Relaxed structures: ScZr3N

In ScZr3N, a fraction x of the Zr atoms was replaced by Hf. Every composition used one cell of 10 atoms with 6 of these sites, and the atoms and the lattice relaxed.

ScHfZr2N (Cmc21), relaxed in PBE (SIESTA):
{"group": "Cmc2_1", "cell": {"a": 3.228, "b": 12.207, "c": 9.704}, "sites": [["Hf", "4a", 0, 0.378, 0.0088], ["N", "4a", 0, 0.0016, 0.5002], ["Sc", "4a", 0, 0.2509, 0.7492], ["Zr", "4a", 0, 0.011, 0.2504], ["Zr", "4a", 0, 0.3756, 0.4914]]}

ScHf2ZrN (Cmcm), relaxed in PBE (SIESTA):
{"group": "Cmcm", "cell": {"a": 3.203, "b": 12.061, "c": 9.761}, "sites": [["Hf", "8f", 0, 0.3755, 0.0083], ["N", "4a", 0, 0, 0], ["Sc", "4c", 0, 0.2498, 0.75], ["Zr", "4c", 0, 0.0108, 0.25]]}

Sc2Hf5ZrN2 (Amm2), relaxed in PBE (SIESTA):
{"group": "Amm2", "cell": {"a": 9.703, "b": 3.198, "c": 12.081}, "sites": [["Hf", "2a", 0, 0, 0.0118], ["Hf", "4c", 0.2401, 0, 0.3756], ["Hf", "4c", 0.2573, 0, 0.6243], ["N", "4c", 0.2477, 0, 0.9999], ["Sc", "2a", 0, 0, 0.749], ["Sc", "2b", 0.5, 0, 0.2499], ["Zr", "2b", 0.5, 0, 0.9896]]}

ScHf3N (Cmcm), relaxed in PBE (SIESTA):
{"group": "Cmcm", "cell": {"a": 3.193, "b": 12.098, "c": 9.645}, "sites": [["Hf", "4c", 0, 0.0114, 0.25], ["Hf", "8f", 0, 0.3758, 0.0089], ["N", "4a", 0, 0, 0], ["Sc", "4c", 0, 0.2512, 0.75]]}
